Trigonal Be2IrZnO6 from first principles

Be2IrZnO6 was built from Mg2IrZnO6 (R3) by replacing Mg by Be.

We optimised the atoms and lattice with plane-wave r2SCAN in VASP, keeping the symmetry. For comparison we relaxed it with PBEsol (VASP) and the machine-learned potential MACE-MPA-0.

Computing times, on virtual CPUs of a shared Intel Xeon server
Method | k-points | One run
r2SCAN (VASP) | 8×8×8 | 25 min on 16 CPUs
PBEsol (VASP) | 8×8×8 | 2.8 min on 4 CPUs
MACE-MPA-0 | n/a | under 1 s on 1 CPU
One run is the wall time to compute the 10-atom cell from scratch, at fixed geometry with those k-points, plus any analysis of its bands, orbitals and charges, which differs between methods.

Spin-orbit coupling is left out of the properties listed below, though the crystal holds Ir. The density of states is a broadened average over interpolated bands, and can be 20% or more from the value at the Fermi level itself. The spins were started parallel, and another order may lie lower.

Trigonal, R-3 (No. 148, hexagonal axes), with a = 4.834 Å, c = 14.039 Å
O 18f (0.0178, 0.3291, 0.2467)
Be 6c (0, 0, 0.2459)
Zn 3a (0, 0, 0)
Ir 3b (0, 0, 1/2)

At 0 K, MACE-MPA-0 finds no imaginary vibration in a supercell of 80 atoms.

Property | Method and value
Band gap (eV) | r2SCAN gives 0.05, PBEsol gives 0.00
Formation energy (eV/atom) | r2SCAN gives −1.667, MACE-MPA-0 gives −1.632
Spin moment per atom (μB) | r2SCAN gives 0.30, PBEsol gives 0.11
Volume per atom (Å³) | r2SCAN gives 9.47, MACE-MPA-0 gives 9.82
Bulk modulus (GPa) | MACE-MPA-0 gives 137
Density of states at E_F (states/eV per atom) | PBEsol gives 0.59

The r2SCAN gap is so narrow that the bands may be crossed or inverted.